ZrV2Te6 (P-31m)

This crystal was built from ZrTi2Te6 (P-31m) by replacing Ti by Sn, then replacing Sn by V.

We optimised the atoms and lattice with plane-wave r2SCAN+rVV10 in our DFT code, keeping the symmetry. We then ran PBEsol (GPAW) on the result. For comparison we relaxed it with rVV10 (our DFT code).

Computing times, on virtual CPUs of a shared AMD EPYC server
Method | k-points | One run
r2SCAN+rVV10 (our DFT code) | 5×5×6 | 78 s on 2 CPUs
rVV10 (our DFT code) | 5×5×6 | 69 s on 1 CPU
PBEsol (GPAW) | 5×5×6 | not given
r2SCAN (our DFT code) | 5×5×6 | 78 s on 1 CPU
v2-sregTM (VASP) | 5×5×6 | not given
r2SCAN+SOC (VASP) | 5×5×6 | not given
PBEsol+DMFT (w2dynamics) | 6×6×6 | not given
One run is the wall time to compute the 9-atom cell from scratch, at fixed geometry with those k-points, plus any analysis of its bands, orbitals and charges, which differs between methods. DMFT's k-points and times are for primitive cells, which can have fewer atoms, and one run covers its bands and all the iterations of its loop.

The cell's proportions changed by 24% as it relaxed. r2SCAN+rVV10 tends to overstate a metal's moments. The density of states is a broadened average over interpolated bands, and can be 20% or more from the value at the Fermi level itself. Bulk ZrV2Te6 was computed with parallel spins. At its relaxed geometry under rVV10, the lower of two antiparallel starts ends within 15 meV per magnetic atom, so the true order is left open.

{"space_group": "P-31m (No. 162)", "abc_angstrom": [6.57, 6.57, 6.602], "angles": [90, 90, 120], "sites": [["V", "2c", 0.3333, 0.6667, 0], ["Zr", "1a", 0, 0, 0], ["Te", "6k", 0, 0.3472, 0.2595]]}

Property | Method and value
Formation energy (eV/atom) | r2SCAN+rVV10 gives −0.624, rVV10 gives −0.420
Spin moment per atom (μB) | r2SCAN+rVV10 gives 0.32, rVV10 gives 0.29, PBEsol gives 0.28
Volume per atom (Å³) | r2SCAN+rVV10 gives 27.42, rVV10 gives 28.23
Density of states within 0.4 eV of E_F (states/eV per atom) | r2SCAN+rVV10 gives 0.62, rVV10 gives 0.70, PBEsol gives 0.68

It has no band gap in r2SCAN+rVV10, and the states at the Fermi level are mainly V d and Te p. The hybrid HSE06 in our DFT code has no result, as its electronic state failed the program's own checks. The hybrid HSE06 in the program VASP has no result, as it failed a test of convergence. Dynamical mean-field theory (PBEsol+DMFT in w2dynamics; U = 4.9 eV and J = 0.64 eV on V d; a static U of 2 eV on Te p) describes the paramagnet at 600 K. Such results depend on U and J, and some true Mott insulators stay metals. The paramagnet is a metal whose quasiparticles are damped, so its mass enhancement is rough. It has a mass enhancement of 2.4 and unscreened d moments of up to 1.5 μB.

At 0 K, r2SCAN+rVV10 finds it unstable, with imaginary vibration at the zone centre (down to 323i cm⁻¹).